Crystal record: YIn2BN4 (I4/mmm)

This crystal was derived from YSc2GaN4 (I4/mmm; itself made from YSc3N4 by substitution) by replacing Sc by In, then replacing Ga by B.

The DFT code relaxed the cell in PBE, with the DFT code's soft PAW datasets, plane waves to 420 eV, Gaussian smearing of 0.1 eV. That geometry also served for r2SCAN. A copy was also relaxed with the machine-learned potential PET-OMAD-S.

Computing times, on virtual CPUs of a shared Intel Xeon (Granite Rapids) server
Method | k-points | One run
PBE | 10×10×10 | 70 s on 1 CPU
r2SCAN | 10×10×10 | 1.7 min on 1 CPU
PET-OMAD-S | n/a | under 1 s on 1 CPU
One run is the wall time to compute the 8-atom cell from scratch, at fixed geometry with those k-points, plus any analysis of its bands, orbitals and charges, which differs between methods.

A machine-learned potential finds that this structure, once disturbed, distorts and gains at least 389 meV per atom.

{"space_group": "I4/mmm (No. 139)", "abc_angstrom": [5.024, 5.024, 8.027], "angles": [90, 90, 90], "sites": [["N", "4c", 0, 0.5, 0], ["N", "4e", 0, 0, 0.3141], ["In", "4d", 0, 0.5, 0.25], ["B", "2b", 0, 0, 0.5], ["Y", "2a", 0, 0, 0]]}

Y has 6 N at 2.51 to 2.52 Å.

Property | Method and value
Band gap (eV) | PBE gives 0.29, r2SCAN gives 0.65
Formation energy (eV/atom) | PBE gives 0.090, PET-OMAD-S gives −0.098
Volume per atom (Å³) | PBE gives 12.67, PET-OMAD-S gives 12.08
Bulk modulus (GPa) | PET-OMAD-S gives 140
Harmonic-mean electron mass (m_e) | r2SCAN gives 0.104
Harmonic-mean hole mass (m_e) | r2SCAN gives 0.23
Highest TO phonon at Γ (cm⁻¹) | PBE gives 945, PET-OMAD-S gives 963

The PBE gap is so narrow that the bands may be crossed or inverted.

At 0 K, PBE finds it unstable, with imaginary vibration at the zone centre (down to 473i cm⁻¹). In PBE it is unstable against its elements.